Computed properties of VTi3C4 (Cmmm)

VTi3C4 was derived from NbTi3C4 (Cmmm) by replacing Nb by V.

Method
The geometry is from r2SCAN (our DFT code, 500 eV cutoff) under symmetry constraints. Values from the hybrid HSE06 (our DFT code) and PBEsol (our DFT code) follow a separate relaxation.

Computing times, on virtual CPUs of a shared AMD EPYC server
Method | k-points | One run
r2SCAN (our DFT code) | 8×8×12 | 44 s on 1 CPU
PBEsol (our DFT code) | 8×8×12 | 41 s on 1 CPU
LAK (VASP) | 8×8×12 | not given
HSE06 (our DFT code) | 7×7×10 | 56 s on 4 CPUs
HISS (our DFT code) | 7×7×10 | 44 s on 4 CPUs
One run is the wall time to compute the 8-atom cell from scratch, at fixed geometry with those k-points, plus any analysis of its bands, orbitals and charges, which differs between methods.

The formation energy's elemental references include diamond-cubic C. The resistivity is only the part that phonons cause in a perfect, ordered crystal, by the Boltzmann equation with harmonic phonons and no thermal expansion. In tests, half of 74 compounds measured 1.1 to 2 times r2SCAN's value, or 1.2 to 2.1 times PBEsol's, in part from their defects. A quarter measured more, carbides often several times as much, and a few about a third less than was computed. The mean over directions is the inverse of the mean conductivity, and is near a polycrystal's value. HSE06 tends to make a metal's bands too wide and its moments too large, so a GGA is often nearer to measurement.

Properties
Property | Method and value
Formation energy (eV/atom) | r2SCAN gives −0.936, HSE06 gives −0.920, PBEsol gives −0.835
Volume per atom (Å³) | r2SCAN gives 9.79, HSE06 gives 9.60, PBEsol gives 9.57
Resistivity from phonons at 300 K (mean over directions), in μΩ cm | r2SCAN gives 25.5, PBEsol gives 21.9
Bulk modulus (GPa) | PBEsol gives 283

It has no band gap in r2SCAN, and the states at the Fermi level are mainly Ti d and V d. It has none in HSE06 or HISS either.

Stability
At 0 K, r2SCAN finds no imaginary vibration in a supercell of 128 atoms.

Structure
The crystal is orthorhombic (Cmmm). Its primitive cell in extended XYZ format, in Å:
8
Lattice="3.0282 -4.2741 0 3.0282 4.2741 0 0 0 3.0247" pbc="T T T"
C 1.553 0 1.512
C 4.504 0 1.512
C 3.028 -2.109 0
C 3.028 2.109 0
Ti 0 0 0
Ti 1.514 2.137 1.512
Ti 1.514 -2.137 1.512
V 3.028 0 0